Relaxed structures: AlAs

In AlAs, one As atom in 24 was replaced by N or Br. All runs used one cell of 48 atoms, in which the atoms and the lattice relaxed.

AlAs (P63/mmc), relaxed in PBEsol:
{"group": "P6_3/mmc", "cell": {"a": 3.745, "c": 5.926}, "sites": [["Al", "2a", 0, 0, 0], ["As", "2c", "1/3", "2/3", 0.25]]}

AlAs (P63/mmc), relaxed in HSEsol:
{"group": "P6_3/mmc", "cell": {"a": 3.727, "c": 5.877}, "sites": [["Al", "2a", 0, 0, 0], ["As", "2c", "1/3", "2/3", 0.25]]}

N substituting for As in AlAs (P63/mmc), 1 in 24, relaxed in PBEsol:
48
Lattice="7.4135 -0.0277 5.9549 -3.6703 6.4227 5.881 -3.6885 -6.5096 5.9619" pbc="T T T"
Al 0.022 -0.365 3.205
As -1.761 1.069 4.347
As 1.783 1.034 4.39
As -0.048 -2.357 4.637
Al -1.824 3.233 5.812
Al 3.736 -0.026 5.862
Al -2.22 -3.319 6.004
Al 0 -0.059 6.015
Al -3.727 -5.856 6.414
N -3.678 -4.096 7.277
As 3.803 2.091 7.285
As -1.873 5.406 7.297
As -1.866 -1.166 7.409
As 1.897 -1.104 7.414
As 5.629 -1.034 7.425
As -3.65 2.099 7.373
As 0.024 2.115 7.407
As -0.085 -4.363 7.485
Al -5.18 -3.511 8.621
Al -2.273 -3.59 8.658
Al 1.948 3.134 8.825
Al -0.005 6.395 8.818
Al 1.813 -3.33 8.914
Al -3.613 -0.034 8.889
Al 3.737 0.046 8.861
Al -5.485 3.112 8.872
Al -1.84 3.205 8.86
Al 0.035 -0.153 8.969
As 3.801 4.141 10.225
As -3.655 -2.244 10.319
As 3.722 -2.171 10.279
As 0.055 4.252 10.316
As 0.047 -2.274 10.442
As -5.581 1.008 10.439
As -1.765 1.025 10.369
As 1.878 1.027 10.387
As 1.953 -5.436 10.459
Al -1.831 -3.297 11.8
Al 3.728 -0.065 11.838
Al -3.622 0.008 11.831
Al 1.96 3.243 11.8
Al 2.066 -3.257 11.862
Al 0.096 -0.134 11.923
Al -1.754 3.141 11.86
As -1.818 -1.153 13.336
As 0.077 2.058 13.323
As 1.959 -1.165 13.42
Al 0.062 -0.178 14.967

N substituting for As in AlAs (P63/mmc), 1 in 24, relaxed in HSE06:
48
Lattice="7.4493 -0.0402 5.9646 -3.661 6.4399 5.8436 -3.6703 -6.537 5.9403" pbc="T T T"
Al 0.033 -0.381 3.212
As -1.739 1.071 4.324
As 1.795 1.022 4.383
As -0.023 -2.374 4.608
Al -1.813 3.246 5.77
Al 3.786 -0.032 5.851
Al -2.214 -3.321 5.977
Al 0.037 -0.058 6.019
Al -3.718 -5.87 6.389
N -3.666 -4.123 7.249
As -3.638 2.092 7.335
As 3.829 2.072 7.267
As -1.853 5.416 7.255
As -1.838 -1.169 7.351
As 1.931 -1.116 7.402
As 5.676 -1.042 7.435
As 0.053 2.124 7.379
As -0.057 -4.391 7.503
Al -2.284 -3.664 8.616
Al -5.176 -3.533 8.588
Al -3.566 -0.058 8.839
Al 3.786 0.036 8.843
Al -5.474 3.089 8.829
Al 1.976 3.13 8.796
Al -1.812 3.19 8.813
Al 0.01 6.391 8.775
Al 1.843 -3.346 8.905
Al 0.073 -0.187 8.973
As 3.826 4.121 10.196
As -3.615 -2.272 10.256
As 3.764 -2.202 10.268
As -1.734 1.016 10.325
As 0.086 4.259 10.283
As 2.008 -5.456 10.437
As -5.556 1.011 10.404
As 1.92 1.019 10.351
As 0.101 -2.278 10.459
Al -1.8 -3.304 11.755
Al 3.777 -0.068 11.803
Al -3.587 0.02 11.789
Al -1.725 3.148 11.808
Al 1.993 3.246 11.773
Al 2.114 -3.286 11.85
Al 0.161 -0.137 11.924
As -1.774 -1.16 13.29
As 0.118 2.066 13.264
As 2.029 -1.176 13.402
Al 0.124 -0.218 14.965

N substituting for As in AlAs (P63/mmc), 1 in 24, relaxed in HSEsol:
48
Lattice="7.3921 -0.0319 5.9235 -3.6434 6.3999 5.825 -3.6559 -6.4859 5.9079" pbc="T T T"
Al 0.024 -0.37 3.188
As -1.738 1.066 4.309
As 1.775 1.026 4.351
As -0.029 -2.352 4.589
Al 3.74 -0.027 5.818
Al -1.805 3.226 5.758
Al -2.193 -3.297 5.937
Al 0.025 -0.053 5.979
Al -3.701 -5.829 6.35
N -3.664 -4.079 7.201
As 3.795 2.067 7.224
As -1.85 5.386 7.23
As -1.837 -1.159 7.325
As -3.619 2.086 7.305
As 0.042 2.11 7.347
As -0.07 -4.352 7.449
As 1.905 -1.098 7.361
As 5.626 -1.031 7.381
Al -2.278 -3.603 8.566
Al -5.165 -3.491 8.56
Al 1.956 3.115 8.749
Al 0.005 6.36 8.743
Al -3.562 -0.044 8.802
Al 3.743 0.045 8.793
Al -5.444 3.088 8.785
Al -1.81 3.178 8.782
Al 1.818 -3.315 8.858
Al 0.055 -0.173 8.918
As 3.802 4.108 10.135
As -3.607 -2.242 10.217
As 3.728 -2.171 10.202
As 0.072 4.237 10.237
As -5.534 1.011 10.35
As -1.736 1.017 10.282
As 1.89 1.023 10.304
As 1.972 -5.413 10.375
As 0.092 -2.258 10.4
Al -1.798 -3.278 11.694
Al 3.736 -0.059 11.741
Al -3.583 0.02 11.733
Al 1.974 3.232 11.705
Al 2.106 -3.258 11.793
Al -1.728 3.133 11.763
Al 0.135 -0.128 11.853
As -1.784 -1.146 13.225
As 0.1 2.059 13.207
As 1.995 -1.154 13.325
Al 0.097 -0.189 14.868

Br substituting for As in AlAs (P63/mmc), 1 in 24, relaxed in PBEsol:
{"group": "R32", "cell": {"a": 12.958, "c": 18.0}, "sites": [["Al", "18f", 0.0003, 0.823, 0.911], ["Al", "18f", 0.0003, 0.333, 0.2493], ["Al", "18f", 0.0003, 0.8334, 0.2518], ["Al", "18f", 0.0004, 0.8356, 0.4163], ["As", "6c", 0, 0, 0.3324], ["As", "9d", 0, 0.4985, 0], ["As", "9e", 0, 0.1662, 0.5], ["As", "9e", 0, 0.6717, 0.5], ["As", "18f", 0.0001, 0.1649, 0.8355], ["As", "18f", 0.0021, 0.501, 0.6662], ["Br", "3a", 0, 0, 0]]}

Br substituting for As in AlAs (P63/mmc), 1 in 24, relaxed in r2SCAN:
{"group": "R32", "cell": {"a": 12.997, "c": 17.995}, "sites": [["Al", "18f", 0.0001, 0.3332, 0.7494], ["Al", "18f", 0.0001, 0.8222, 0.41], ["Al", "18f", 0.0006, 0.8357, 0.9165], ["Al", "18f", 0.0007, 0.8341, 0.7526], ["As", "6c", 0, 0, 0.167], ["As", "9d", 0, 0.1664, 0], ["As", "9d", 0, 0.6718, 0], ["As", "9e", 0, 0.4981, 0.5], ["As", "18f", 0.0002, 0.1649, 0.3354], ["As", "18f", 0.0024, 0.5016, 0.1659], ["Br", "3b", 0, 0, 0.5]]}

Br substituting for As in AlAs (P63/mmc), 1 in 24, relaxed in HSE06:
{"group": "R32", "cell": {"a": 12.961, "c": 18.008}, "sites": [["Al", "18f", 0.0001, 0.3337, 0.416], ["Al", "18f", 0.0002, 0.8225, 0.4106], ["Al", "18f", 0.0005, 0.8358, 0.9165], ["Al", "18f", 0.0006, 0.834, 0.7522], ["As", "6c", 0, 0, 0.1674], ["As", "9d", 0, 0.1662, 0], ["As", "9d", 0, 0.6718, 0], ["As", "9e", 0, 0.4982, 0.5], ["As", "18f", 0, 0.1647, 0.3358], ["As", "18f", 0.0019, 0.5011, 0.1659], ["Br", "3b", 0, 0, 0.5]]}

Br substituting for As in AlAs (P63/mmc), 1 in 24, relaxed in HSEsol:
{"group": "R32", "cell": {"a": 12.875, "c": 17.915}, "sites": [["Al", "18f", 0.0001, 0.3338, 0.416], ["Al", "18f", 0.0003, 0.8226, 0.4108], ["Al", "18f", 0.0004, 0.8338, 0.752], ["Al", "18f", 0.0005, 0.8358, 0.9164], ["As", "6c", 0, 0, 0.1676], ["As", "9d", 0, 0.1662, 0], ["As", "9d", 0, 0.6717, 0], ["As", "9e", 0, 0.4983, 0.5], ["As", "18f", 0.0001, 0.1648, 0.3358], ["As", "18f", 0.0019, 0.501, 0.1661], ["Br", "3b", 0, 0, 0.5]]}
